Crystal record: HfZrCTe (P63mc)

This crystal was derived from HfZrCS (P63mc) by replacing S by Te.

r2SCAN: meta-GGA DFT (our DFT code), gave the structure
PBEsol: plane-wave DFT (our DFT code), relaxed for itself
PET-MAD-S 1.6: machine-learned potential, relaxed for itself

Computing times, on virtual CPUs of a shared AMD EPYC server
Method | k-points | One run
r2SCAN (our DFT code) | 13×13×3 | 65 s on 1 CPU
PBEsol (our DFT code) | 13×13×3 | 46 s on 1 CPU
r2SCAN+SOC (our DFT code) | 13×13×3 | 77 s on 2 CPUs
OFR2 (VASP) | 13×13×3 | not given
HSE06 (our DFT code) | 11×11×3 | 55 s on 8 CPUs
PET-MAD-S 1.6 | n/a | under 1 s on 1 CPU
One run is the wall time to compute the 8-atom cell from scratch, at fixed geometry with those k-points, plus any analysis of its bands, orbitals and charges, which differs between methods.

The formation energy's elemental references include diamond-cubic C. The resistivity is only the part that phonons cause in a perfect, ordered crystal, by the Boltzmann equation with harmonic phonons and no thermal expansion. In tests, half of 74 compounds measured 1.1 to 2 times r2SCAN's value, or 1.2 to 2.1 times PBEsol's, in part from their defects. A quarter measured more, carbides often several times as much, and a few about a third less than was computed. Spin-orbit coupling is left out, and can matter with Hf: in tests with Ta, W, Re, Ir and Pt, leaving it out put the resistivity 4 to 36% low. The mean over directions is the inverse of the mean conductivity, and is near a polycrystal's value.

The crystal is hexagonal, P63mc (No. 186), with a = 3.542 Å, c = 13.181 Å. Its sites are C 2a (0, 0, 0.4034); Te 2b (2/3, 1/3, 0.1481); Zr 2b (1/3, 2/3, 0.3114); Hf 2b (2/3, 1/3, 0.4876).

Method | Formation energy (eV/atom) | Volume per atom (Å³) | Resistivity from phonons at 300 K (mean over directions), in μΩ cm | Bulk modulus (GPa)
r2SCAN | −1.030 | 17.90 | 16.9 | n/a
PBEsol | −0.975 | 17.34 | 14.2 | 152
PET-MAD-S 1.6 | −1.044 | 17.78 | n/a | 136

It has no band gap in r2SCAN, and the states at the Fermi level are mainly Zr d and Hf d. It has none in HSE06 either.

At 0 K, r2SCAN finds no imaginary vibration in a supercell of 256 atoms.